Relaxed structures: CoNiGe2

Shear strain was applied to CoNiGe2 between [001] and [010]. The strain is the decrease of the right angle between them, in hundredths of a radian. Indices refer to the conventional cell of the ordered crystal (Pmn21). Only the atoms relaxed in the strained cells.

CoNiGe2 (Pmn21), relaxed in r2SCAN (VASP):
{"group": "Pmn2_1", "cell": {"a": 3.381, "b": 5.222, "c": 5.914}, "sites": [["Co", "2a", 0, 0.7542, 0.8011], ["Ge", "2a", 0, 0.4404, 0.0811], ["Ge", "2a", 0, 0.945, 0.4206], ["Ni", "2a", 0, 0.2557, 0.6972]]}

CoNiGe2 (Pmn21), +2.25% shear strain between [001] and [010], relaxed in r2SCAN (VASP):
{"group": "Pm", "cell": {"a": 5.224, "b": 3.38, "c": 5.915, "beta": 91.29}, "sites": [["Co", "1a", 0.7547, 0, 0.1999], ["Co", "1b", 0.2463, 0.5, 0.6978], ["Ge", "1a", 0.44, 0, 0.9191], ["Ge", "1a", 0.9457, 0, 0.5796], ["Ge", "1b", 0.0557, 0.5, 0.0794], ["Ge", "1b", 0.5592, 0.5, 0.4185], ["Ni", "1a", 0.2548, 0, 0.304], ["Ni", "1b", 0.7434, 0.5, 0.8016]]}

CoNiGe2 (Pmn21), +2.25% shear strain between [001] and [010], relaxed in PBEsol (VASP):
{"group": "Pm", "cell": {"a": 5.275, "b": 3.336, "c": 5.861, "beta": 91.29}, "sites": [["Co", "1a", 0.7558, 0, 0.196], ["Co", "1b", 0.2459, 0.5, 0.6936], ["Ge", "1a", 0.4389, 0, 0.9188], ["Ge", "1a", 0.9447, 0, 0.5807], ["Ge", "1b", 0.0567, 0.5, 0.08], ["Ge", "1b", 0.5603, 0.5, 0.4178], ["Ni", "1a", 0.2557, 0, 0.3078], ["Ni", "1b", 0.7421, 0.5, 0.8054]]}

CoNiGe2 (Pmn21), +4.5% shear strain between [001] and [010], relaxed in r2SCAN (VASP):
{"group": "Pm", "cell": {"a": 5.225, "b": 3.38, "c": 5.916, "beta": 92.58}, "sites": [["Co", "1a", 0.7553, 0, 0.2008], ["Co", "1b", 0.2469, 0.5, 0.6964], ["Ge", "1a", 0.4394, 0, 0.919], ["Ge", "1a", 0.9463, 0, 0.5801], ["Ge", "1b", 0.0566, 0.5, 0.0797], ["Ge", "1b", 0.559, 0.5, 0.4178], ["Ni", "1a", 0.254, 0, 0.3055], ["Ni", "1b", 0.7426, 0.5, 0.8007]]}

CoNiGe2 (Pmn21), +4.5% shear strain between [001] and [010], relaxed in PBEsol (VASP):
{"group": "Pm", "cell": {"a": 5.276, "b": 3.336, "c": 5.862, "beta": 92.58}, "sites": [["Co", "1a", 0.7566, 0, 0.197], ["Co", "1b", 0.2466, 0.5, 0.6921], ["Ge", "1a", 0.4383, 0, 0.919], ["Ge", "1a", 0.9452, 0, 0.5814], ["Ge", "1b", 0.0575, 0.5, 0.08], ["Ge", "1b", 0.56, 0.5, 0.4168], ["Ni", "1a", 0.2547, 0, 0.3093], ["Ni", "1b", 0.741, 0.5, 0.8043]]}

CoNiGe2 (Pmn21), +6.75% shear strain between [001] and [010], relaxed in r2SCAN (VASP):
{"group": "Pm", "cell": {"a": 5.227, "b": 3.38, "c": 5.918, "beta": 93.87}, "sites": [["Co", "1a", 0.7559, 0, 0.2017], ["Co", "1b", 0.2474, 0.5, 0.6949], ["Ge", "1a", 0.4388, 0, 0.9187], ["Ge", "1a", 0.9467, 0, 0.5809], ["Ge", "1b", 0.0574, 0.5, 0.0802], ["Ge", "1b", 0.5589, 0.5, 0.4167], ["Ni", "1a", 0.2531, 0, 0.3071], ["Ni", "1b", 0.7417, 0.5, 0.7998]]}

CoNiGe2 (Pmn21), +6.75% shear strain between [001] and [010], relaxed in PBEsol (VASP):
{"group": "Pm", "cell": {"a": 5.277, "b": 3.336, "c": 5.864, "beta": 93.87}, "sites": [["Co", "1a", 0.7575, 0, 0.198], ["Co", "1b", 0.2474, 0.5, 0.6904], ["Ge", "1a", 0.4377, 0, 0.9189], ["Ge", "1a", 0.9456, 0, 0.5825], ["Ge", "1b", 0.0584, 0.5, 0.0803], ["Ge", "1b", 0.5599, 0.5, 0.4155], ["Ni", "1a", 0.2536, 0, 0.311], ["Ni", "1b", 0.7399, 0.5, 0.8034]]}
